Relaxed structures: Ga2S2Te

One point defect at a time was put into Ga2S2Te: S vacancy; Te vacancy; Ga-on-Te antisite. The perfect cell has 30 atoms. Its lattice was held, and the atoms relaxed.

A neutral S vacancy in Ga2S2Te (I41md), 30-atom cell, relaxed in PBEsol (GPAW):
29
Lattice="0 7.0778 0 7.0778 0 0 3.5389 -3.5389 -15.2353" pbc="T T T"
S 8.784 -3.088 -14.127
S 5.196 3.623 -13.945
Ga 3.603 -1.733 -13.825
Ga 3.256 2.294 -13.563
Te 7.005 0.217 -12.743
S 3.534 -1.593 -11.502
S 3.397 1.863 -11.292
Ga 8.97 0.05 -11.109
Ga 5.059 0.155 -11.075
Te 7.034 3.468 -10.145
S 8.816 -0.075 -8.812
S 5.353 -0.035 -8.778
Ga 7.086 -1.656 -8.493
Ga 7.107 1.519 -8.482
Te 3.625 3.43 -7.538
S 7.159 1.679 -6.18
S 7.185 5.144 -6.188
Ga 1.688 3.381 -5.858
Ga 5.594 3.423 -5.902
Te 3.636 -0.094 -5.035
S 5.423 3.432 -3.607
S 1.998 3.324 -3.543
Ga 3.665 4.981 -3.444
Ga 3.79 1.725 -3.156
Te 7.115 -0.044 -2.639
Ga 4.873 0.415 -1.277
S 3.695 5.39 -1.141
Ga 1.553 6.155 -0.825
Te 6.949 3.924 -0.12

A neutral Te vacancy in Ga2S2Te (I41md), 30-atom cell, relaxed in PBEsol (GPAW):
29
Lattice="0 7.0778 0 7.0778 0 0 3.5389 -3.5389 -15.2353" pbc="T T T"
Ga 3.523 -1.246 -14.187
S 5.375 3.839 -13.838
S 8.748 3.839 -13.838
Ga 3.523 3.115 -12.817
Te 7.062 0.262 -12.732
S 3.523 -1.703 -11.525
Ga 5.14 -0.062 -11.095
Ga 8.984 -0.062 -11.095
S 3.523 1.685 -11.058
Te 7.062 3.414 -10.193
S 5.335 -0.129 -8.793
S 8.788 -0.129 -8.793
Ga 7.062 -1.712 -8.53
Ga 7.062 1.455 -8.531
Te 3.523 3.434 -7.623
S 7.062 1.708 -6.237
S 7.062 5.174 -6.226
Ga 1.563 3.444 -5.976
Ga 5.483 3.444 -5.976
Te 3.523 -0.152 -5.099
S 1.791 3.414 -3.68
S 5.255 3.414 -3.68
Ga 3.523 1.826 -3.477
Ga 3.523 4.992 -3.41
Te 7.062 -0.151 -2.517
S 3.523 1.6 -1.192
S 3.523 5.226 -1.101
Ga 1.926 -0.122 -0.856
Ga 5.119 -0.122 -0.856

A neutral Ga-on-Te antisite in Ga2S2Te (I41md), 30-atom cell, spin-polarized, relaxed in PBEsol (GPAW):
30
Lattice="0 7.0778 0 7.0778 0 0 3.5389 -3.5389 -15.2353" pbc="T T T"
S 5.313 3.539 -13.811
S 8.843 3.539 -13.811
Ga 3.539 -1.967 -13.688
Ga 3.539 1.967 -13.688
Te 7.078 0 -12.699
S 3.539 -1.747 -11.326
S 3.539 1.747 -11.326
Ga 5.084 0 -11.075
Ga 9.072 0 -11.075
Te 7.078 3.539 -10.184
S 5.347 0 -8.776
S 8.809 0 -8.776
Ga 7.078 -1.578 -8.537
Ga 7.078 1.578 -8.537
Te 3.539 3.539 -7.637
S 7.078 1.806 -6.232
S 7.078 5.272 -6.232
Ga 1.576 3.539 -5.991
Ga 5.502 3.539 -5.991
Te 3.539 0 -5.098
S 1.805 3.539 -3.684
S 5.273 3.539 -3.684
Ga 3.539 1.961 -3.452
Ga 3.539 5.117 -3.452
Te 7.078 0 -2.521
S 3.539 1.741 -1.149
S 3.539 5.337 -1.149
Ga 1.959 0 -0.86
Ga 5.119 0 -0.86
Ga 7.078 3.539 -0.028
